Relaxed structures: In3Al2P5

In In3Al2P5, every P atom was replaced by N, As or Sb. Each began in the structure of In3Al2P5, and the atoms and the lattice relaxed within its symmetry.

In3Al2P5 (Imm2), relaxed in r2SCAN:
{"group": "Imm2", "cell": {"a": 4.047, "b": 20.239, "c": 5.733}, "sites": [["Al", "4d", 0, 0.0977, 0], ["In", "2b", 0, 0.5, 0.9994], ["In", "4d", 0, 0.3009, 0.9997], ["P", "2a", 0, 0, 0.7693], ["P", "4d", 0, 0.1938, 0.7655], ["P", "4d", 0, 0.4003, 0.7254]]}

In3Al2P5 (Imm2), relaxed in r2SCAN+D3(BJ):
{"group": "Imm2", "cell": {"a": 4.03, "b": 20.153, "c": 5.707}, "sites": [["Al", "4d", 0, 0.0976, 0.9998], ["In", "2b", 0, 0.5, 0.0006], ["In", "4d", 0, 0.3009, 0.0004], ["P", "2a", 0, 0, 0.2307], ["P", "4d", 0, 0.1937, 0.2345], ["P", "4d", 0, 0.4003, 0.2746]]}

In3Al2N5 (Imm2), relaxed in r2SCAN:
{"group": "Imm2", "cell": {"a": 3.33, "b": 16.747, "c": 4.768}, "sites": [["Al", "4d", 0, 0.4035, 0.0004], ["In", "2a", 0, 0, 0.9984], ["In", "4d", 0, 0.1984, 0.0034], ["N", "2b", 0, 0.5, 0.2116], ["N", "4d", 0, 0.099, 0.2922], ["N", "4d", 0, 0.3109, 0.224]]}

In3Al2As5 (Imm2), relaxed in r2SCAN:
{"group": "Imm2", "cell": {"a": 4.191, "b": 20.949, "c": 5.933}, "sites": [["Al", "4d", 0, 0.4023, 0.9999], ["As", "2b", 0, 0.5, 0.2317], ["As", "4d", 0, 0.0998, 0.2736], ["As", "4d", 0, 0.306, 0.2352], ["In", "2a", 0, 0, 0.0007], ["In", "4d", 0, 0.1992, 0.0002]]}

In3Al2As5 (Imm2), relaxed in r2SCAN+D3(BJ):
{"group": "Imm2", "cell": {"a": 4.171, "b": 20.852, "c": 5.904}, "sites": [["Al", "4d", 0, 0.4024, 0.0003], ["As", "2b", 0, 0.5, 0.7684], ["As", "4d", 0, 0.0998, 0.7264], ["As", "4d", 0, 0.3061, 0.7648], ["In", "2a", 0, 0, 0.9993], ["In", "4d", 0, 0.1992, 0.9996]]}

In3Al2Sb5 (Imm2), relaxed in r2SCAN:
{"group": "Imm2", "cell": {"a": 4.525, "b": 22.607, "c": 6.399}, "sites": [["Al", "4d", 0, 0.4021, 0.9996], ["In", "2a", 0, 0, 0.0009], ["In", "4d", 0, 0.1996, 0.0001], ["Sb", "2b", 0, 0.5, 0.236], ["Sb", "4d", 0, 0.0999, 0.2688], ["Sb", "4d", 0, 0.3051, 0.2381]]}

In3Al2As5 (Imm2), held on the lattice of In3Al2P5, relaxed in r2SCAN:
{"group": "Imm2", "cell": {"a": 4.047, "b": 20.239, "c": 5.733}, "sites": [["Al", "4d", 0, 0.0973, 0.0018], ["As", "2a", 0, 0, 0.7689], ["As", "4d", 0, 0.1933, 0.7649], ["As", "4d", 0, 0.4001, 0.7259], ["In", "2b", 0, 0.5, 0.9994], ["In", "4d", 0, 0.3003, 0.9982]]}
